Al10InGaN12 (C2/m)

Al10InGaN12 was built from Sc5InN6 (C2/m; itself made from ScN by substitution) by replacing Sc by Al, then replacing 50% of the In by Ga in an ordered pattern.

Structure relaxed by PBEsol in the program VASP. Also run on that structure: the hybrid PBE0 (VASP). Relaxed separately: the machine-learned potential SevenNet-l3i5.

Computing times, on virtual CPUs of a shared server
Method | k-points | One run
PBEsol (VASP) | 4×3×3 | 4.2 min on 1 CPU
mBJ (VASP) | 4×3×3 | 4.8 min on 2 CPUs
PBE0 (VASP) | 3×2×2 | 7.7 min on 8 CPUs
SevenNet-l3i5 | n/a | 1.9 s on 1 CPU
One run is the wall time to compute the 24-atom cell from scratch, at fixed geometry with those k-points, plus any analysis of its bands, orbitals and charges, which differs between methods.

The crystal is monoclinic, C2/m (No. 12), with a = 9.668 Å, b = 8.754 Å, c = 5.050 Å, β = 100.0°. Its sites are N 4i (0.872, 0, 0.118), 4i (0.367, 0, 0.603), 8j (0.125, 0.169, 0.370), 8j (0.370, 0.176, 0.133); Al 8j (0.252, 0.333, 0.253), 4i (0.247, 0, 0.249), 4h (0, 0.330, 1/2), 4g (0, 0.165, 0); Ga 2c (0, 0, 1/2); In 2b (0, 1/2, 0). Al has 6 N at 1.95 to 2.10 Å; In has 6 N at 2.17 to 2.19 Å; Ga has 6 N at 2.09 to 2.10 Å.

Property | PBEsol | PBE0 | SevenNet-l3i5
Band gap (eV) | 3.39 | 5.59 | n/a
Formation energy (eV/atom) | −1.112 | n/a | −0.963
Volume per atom (Å³) | 8.77 | n/a | 8.95
Bulk modulus (GPa) | 250 | n/a | 245
Harmonic-mean hole mass (m_e) | 0.75 | n/a | n/a
Shear modulus (GPa) | 195 | n/a | 137

In PBEsol the gap is nearly direct in this ordered cell; the valence edge is mainly N p; the conduction edge is mainly Al s and Ga s.

At 0 K, PBEsol finds no imaginary vibration at the zone centre. Its PBEsol energy of mixing from Al5InN6 and Al5GaN6 in the C2/m structure is +6 meV/atom.